Relaxed structures: CaTe

In CaTe, a fraction x of the Ca atoms was replaced by Mg. Every composition used one cell of 8 atoms with 4 of these sites, and the atoms and the lattice relaxed.

CaTe (Fm-3m), relaxed in vdW-DF3-opt2 (Quantum ESPRESSO):
{"group": "Fm-3m", "cell": {"a": 6.326}, "sites": [["Ca", "4a", 0, 0, 0], ["Te", "4b", 0, 0, 0.5]]}

CaTe (Fm-3m), relaxed in optB88-vdW (SIESTA):
{"group": "Fm-3m", "cell": {"a": 6.383}, "sites": [["Ca", "4a", 0, 0, 0], ["Te", "4b", 0, 0, 0.5]]}

Ca3MgTe4 (Pm-3m), relaxed in PBEsol (VASP):
{"group": "Pm-3m", "cell": {"a": 6.219}, "sites": [["Ca", "3c", 0, 0.5, 0.5], ["Mg", "1a", 0, 0, 0], ["Te", "1b", 0.5, 0.5, 0.5], ["Te", "3d", 0, 0, 0.5]]}

Ca3MgTe4 (Pm-3m), relaxed in vdW-DF3-opt2 (Quantum ESPRESSO):
{"group": "Pm-3m", "cell": {"a": 6.248}, "sites": [["Ca", "3c", 0, 0.5, 0.5], ["Mg", "1a", 0, 0, 0], ["Te", "1b", 0.5, 0.5, 0.5], ["Te", "3d", 0, 0, 0.5]]}

Ca3MgTe4 (Pm-3m), relaxed in optB88-vdW (SIESTA):
{"group": "Pm-3m", "cell": {"a": 6.306}, "sites": [["Ca", "3c", 0, 0.5, 0.5], ["Mg", "1a", 0, 0, 0], ["Te", "1b", 0.5, 0.5, 0.5], ["Te", "3d", 0, 0, 0.5]]}

CaMgTe2 (P4/mmm), relaxed in PBEsol (VASP):
{"group": "P4/mmm", "cell": {"a": 4.329, "c": 6.137}, "sites": [["Ca", "1d", 0.5, 0.5, 0.5], ["Mg", "1a", 0, 0, 0], ["Te", "1b", 0, 0, 0.5], ["Te", "1c", 0.5, 0.5, 0]]}

CaMgTe2 (P4/mmm), relaxed in vdW-DF3-opt2 (Quantum ESPRESSO):
{"group": "P4/mmm", "cell": {"a": 4.353, "c": 6.17}, "sites": [["Ca", "1d", 0.5, 0.5, 0.5], ["Mg", "1a", 0, 0, 0], ["Te", "1b", 0, 0, 0.5], ["Te", "1c", 0.5, 0.5, 0]]}

CaMgTe2 (P4/mmm), relaxed in optB88-vdW (SIESTA):
{"group": "P4/mmm", "cell": {"a": 4.396, "c": 6.23}, "sites": [["Ca", "1d", 0.5, 0.5, 0.5], ["Mg", "1a", 0, 0, 0], ["Te", "1b", 0, 0, 0.5], ["Te", "1c", 0.5, 0.5, 0]]}

CaMg3Te4 (Pm-3m), relaxed in PBEsol (VASP):
{"group": "Pm-3m", "cell": {"a": 6.024}, "sites": [["Ca", "1b", 0.5, 0.5, 0.5], ["Mg", "3d", 0, 0, 0.5], ["Te", "1a", 0, 0, 0], ["Te", "3c", 0, 0.5, 0.5]]}

CaMg3Te4 (Pm-3m), relaxed in vdW-DF3-opt2 (Quantum ESPRESSO):
{"group": "Pm-3m", "cell": {"a": 6.059}, "sites": [["Ca", "1b", 0.5, 0.5, 0.5], ["Mg", "3d", 0, 0, 0.5], ["Te", "1a", 0, 0, 0], ["Te", "3c", 0, 0.5, 0.5]]}

CaMg3Te4 (Pm-3m), relaxed in optB88-vdW (SIESTA):
{"group": "Pm-3m", "cell": {"a": 6.126}, "sites": [["Ca", "1b", 0.5, 0.5, 0.5], ["Mg", "3d", 0, 0, 0.5], ["Te", "1a", 0, 0, 0], ["Te", "3c", 0, 0.5, 0.5]]}

MgTe (Fm-3m), relaxed in vdW-DF3-opt2 (Quantum ESPRESSO):
{"group": "Fm-3m", "cell": {"a": 5.943}, "sites": [["Mg", "4a", 0, 0, 0], ["Te", "4b", 0, 0, 0.5]]}
